Relaxed structures: Mg2Zn2S3Se

The Mg and Zn atoms of Mg2Zn2S3Se were arranged in different patterns on the sites that they share. All patterns used one cell of 16 atoms with 8 of these sites, and the atoms and the lattice relaxed.

Mg2Zn2S3Se (P1), Cm order with 58% unlike pairs, relaxed in r2SCAN (VASP):
16
Lattice="1.9752 6.5617 0.0095 -3.9514 1.1855 -6.7404 -3.9516 -1.1848 6.7406" pbc="T T T"
S -1.976 6.612 -4.577
Zn -3.952 7.076 -3.347
Se -1.976 2.928 -2.902
Zn -3.951 3.589 -1.63
Zn 0 3.589 -1.63
S -3.953 5.914 -1.304
S -0.001 5.913 -1.304
Mg -3.953 0.014 -0.029
S -3.951 2.424 0.387
S 0 2.423 0.387
Mg -5.927 3.048 1.65
Mg -1.975 3.048 1.65
S -1.976 5.427 2.164
Zn -3.952 5.891 3.393
Se -1.976 1.743 3.838
Mg -3.953 -1.171 6.711

Mg2Zn2S3Se (started in P1), Cm order with 58% unlike pairs, relaxed in PBE (Quantum ESPRESSO) (doubtful: it relaxed to a cell whose proportions differ from the given one's by over 8%):
{"group": "Cm", "cell": {"a": 13.241, "b": 3.988, "c": 6.9, "beta": 99.92}, "sites": [["Mg", "2a", 0.2456, 0, 0.7567], ["Mg", "2a", 0.4993, 0.5, 0.0043], ["S", "2a", 0.0578, 0, 0.6807], ["S", "2a", 0.0668, 0.5, 0.194], ["S", "2a", 0.3104, 0.5, 0.9427], ["Se", "2a", 0.3157, 0, 0.4314], ["Zn", "2a", 0.006, 0.5, 0.4979], ["Zn", "2a", 0.2483, 0.5, 0.2422]]}

Mg2Zn2S3Se (P1), Cm order with 58% unlike pairs, relaxed in PBEsol (SIESTA):
16
Lattice="1.9864 6.5988 0.0179 -3.9691 1.1822 -6.7689 -3.97 -1.1841 6.7691" pbc="T T T"
Mg -1.984 4.256 -5.1
S -1.982 6.653 -4.586
Zn -3.967 7.098 -3.358
Se -1.984 2.929 -2.905
Zn -3.969 3.609 -1.629
Zn 0.001 3.61 -1.629
S -3.968 5.937 -1.311
S 0.001 5.938 -1.311
Mg -3.97 0.018 -0.039
S -3.969 2.44 0.393
S 0 2.441 0.393
Mg -1.985 3.073 1.669
S -1.983 5.469 2.183
Zn -3.967 5.915 3.411
Se -1.984 1.746 3.865
Mg -3.971 -1.165 6.73

Mg2Zn2S3Se (P1), P1 order with 67% unlike pairs, relaxed in r2SCAN (VASP):
16
Lattice="1.9938 6.5628 -0.0095 -3.9463 1.1924 -6.731 -3.9667 -1.2111 6.7397" pbc="T T T"
S -1.912 6.596 -4.677
Mg -3.943 7.048 -3.382
Se -2.009 2.932 -2.942
Zn -3.945 3.613 -1.614
Mg 0.007 3.624 -1.606
S 0.067 6.031 -1.265
S -3.99 5.931 -1.211
Mg -3.954 0.014 0.007
Zn 0.002 0.023 0.007
S -0.044 2.341 0.447
S -3.898 2.421 0.401
Mg -5.923 2.999 1.615
Zn -1.978 2.997 1.625
S -2.019 5.301 2.091
Zn -3.943 5.858 3.347
Se -1.938 1.802 3.765

Mg2Zn2S3Se (P1), P1 order with 67% unlike pairs, relaxed in PBE (Quantum ESPRESSO) (doubtful: it relaxed to a cell whose proportions differ from the given one's by over 8%):
16
Lattice="2.0059 6.6189 -0.0069 -3.9831 1.2036 -6.7933 -3.9974 -1.2167 6.7994" pbc="T T T"
S -1.937 6.653 -4.719
Mg -3.984 7.104 -3.412
Se -2.027 2.963 -2.97
Zn -3.983 3.644 -1.626
Mg 0.005 3.66 -1.616
S 0.059 6.084 -1.274
S -4.029 5.985 -1.221
Mg -3.99 0.015 0.006
Zn -0.001 0.026 0.006
S -3.933 2.441 0.406
S -0.042 2.365 0.451
Mg -5.972 3.033 1.625
Zn -1.994 3.026 1.641
S -2.038 5.35 2.111
Zn -3.981 5.918 3.378
Se -1.956 1.816 3.8

Mg2Zn2S3Se (P1), P1 order with 67% unlike pairs, relaxed in PBEsol (SIESTA):
16
Lattice="2.0036 6.5931 -0.0104 -3.9643 1.1984 -6.7612 -3.9862 -1.2176 6.7707" pbc="T T T"
S -1.913 6.636 -4.702
Mg -3.959 7.071 -3.395
Se -2.026 2.943 -2.954
Zn -3.966 3.631 -1.607
Mg 0.008 3.643 -1.614
S 0.075 6.066 -1.277
S -4.017 5.954 -1.207
Mg -3.971 0.013 0.004
Zn -0.003 0.025 0.008
S -3.911 2.433 0.405
S -0.05 2.347 0.451
Mg -5.952 3.015 1.62
Zn -1.985 3.015 1.626
S -2.031 5.321 2.099
Zn -3.959 5.881 3.357
Se -1.942 1.809 3.779

Mg2Zn2S3Se (P1), P1 order with 50% unlike pairs, relaxed in r2SCAN (VASP):
16
Lattice="1.9743 6.549 -0.0002 -3.9493 1.193 -6.7369 -3.9652 -1.1878 6.7472" pbc="T T T"
S -1.93 6.527 -4.689
Mg -3.955 7.053 -3.383
Se -1.947 2.955 -2.971
Mg -3.97 3.623 -1.59
Zn 0.006 3.608 -1.617
S 0.046 5.957 -1.266
S -4.002 6 -1.2
Zn -7.904 0.025 0.004
Mg -3.954 0.028 0.01
S 0.046 2.37 0.396
S -4.011 2.399 0.471
Zn -5.943 3.008 1.638
Mg -1.979 3.008 1.621
S -2.033 5.366 2.116
Zn -3.963 5.864 3.36
Se -2.027 1.788 3.811

Mg2Zn2S3Se (P1), P1 order with 50% unlike pairs, relaxed in PBE (Quantum ESPRESSO) (doubtful: it relaxed to a cell whose proportions differ from the given one's by over 8%):
16
Lattice="1.9924 6.6089 -0.0006 -3.9853 1.2042 -6.797 -3.9963 -1.2006 6.8041" pbc="T T T"
S -1.946 6.588 -4.729
Mg -3.99 7.11 -3.415
Se -1.966 2.986 -2.997
Zn 0.007 3.642 -1.631
Mg -4.008 3.658 -1.602
S 0.044 6.013 -1.276
S -4.036 6.053 -1.213
Mg -3.991 0.025 0.008
S 0.047 2.394 0.4
S -4.041 2.416 0.47
Zn -5.987 3.037 1.647
Mg -1.996 3.035 1.631
S -2.046 5.412 2.129
Zn -3.99 5.919 3.388
Se -2.04 1.799 3.839
Zn -3.989 -1.178 6.801

Mg2Zn2S3Se (P1), P1 order with 50% unlike pairs, relaxed in PBEsol (SIESTA):
16
Lattice="1.9843 6.5746 -0.0023 -3.9656 1.1987 -6.7634 -3.9881 -1.1938 6.7775" pbc="T T T"
S -1.931 6.559 -4.713
Mg -3.973 7.066 -3.397
Se -1.944 2.969 -2.988
Mg -3.982 3.635 -1.598
Zn 0.014 3.628 -1.614
S 0.053 5.982 -1.273
S -4.034 6.025 -1.195
Mg -3.974 0.023 0.008
Zn 0.003 0.027 0
S 0.053 2.381 0.396
S -4.04 2.406 0.478
Zn -5.973 3.033 1.639
Mg -1.989 3.018 1.622
S -2.055 5.388 2.127
Zn -3.988 5.88 3.379
Se -2.039 1.788 3.825

Mg2Zn2S3Se (P1), Cm order with 50% unlike pairs, relaxed in r2SCAN (VASP):
16
Lattice="1.9763 6.5561 0.0006 -3.953 1.1934 -6.744 -3.9539 -1.1929 6.7446" pbc="T T T"
S -1.976 6.496 -4.677
Mg -3.952 7.045 -3.389
Se -1.977 3.018 -2.945
Zn -3.953 3.62 -1.609
Zn 0.001 3.62 -1.61
S -3.951 5.928 -1.242
S 0.003 5.928 -1.242
Mg -3.95 0.025 0.002
Mg 0.003 0.025 0.001
S -3.958 2.447 0.436
S -0.004 2.447 0.436
Zn -5.936 3.012 1.627
Zn -1.983 3.012 1.627
S -1.976 5.303 2.068
Mg -3.953 5.852 3.356
Se -1.977 1.825 3.799

Mg2Zn2S3Se (started in P1), Cm order with 50% unlike pairs, relaxed in PBE (Quantum ESPRESSO) (doubtful: it relaxed to a cell whose proportions differ from the given one's by over 8%):
{"group": "Cm", "cell": {"a": 13.221, "b": 3.989, "c": 6.911, "beta": 100.04}, "sites": [["Mg", "2a", 0.0019, 0, 0.0002], ["Mg", "2a", 0.4911, 0, 0.4975], ["S", "2a", 0.1924, 0, 0.0645], ["S", "2a", 0.4327, 0.5, 0.3066], ["S", "2a", 0.4356, 0, 0.816], ["Se", "2a", 0.1902, 0.5, 0.5629], ["Zn", "2a", 0.2519, 0.5, 0.2409], ["Zn", "2a", 0.2543, 0, 0.7613]]}

Mg2Zn2S3Se (P1), Cm order with 50% unlike pairs, relaxed in PBEsol (SIESTA):
16
Lattice="1.9852 6.5845 -0.0003 -3.9699 1.1992 -6.7807 -3.9712 -1.1991 6.7814" pbc="T T T"
S -1.984 6.523 -4.706
Mg -3.969 7.071 -3.403
Se -1.987 3.036 -2.967
Zn -3.972 3.627 -1.61
Zn -0.002 3.627 -1.61
S -3.969 5.943 -1.246
S 0.002 5.943 -1.246
Mg -3.968 0.032 0.002
Mg 0.002 0.032 0.001
S -3.973 2.465 0.443
S -0.002 2.465 0.442
Zn -5.958 3.033 1.623
Zn -1.987 3.033 1.623
S -1.984 5.324 2.075
Mg -3.969 5.872 3.378
Se -1.987 1.836 3.814
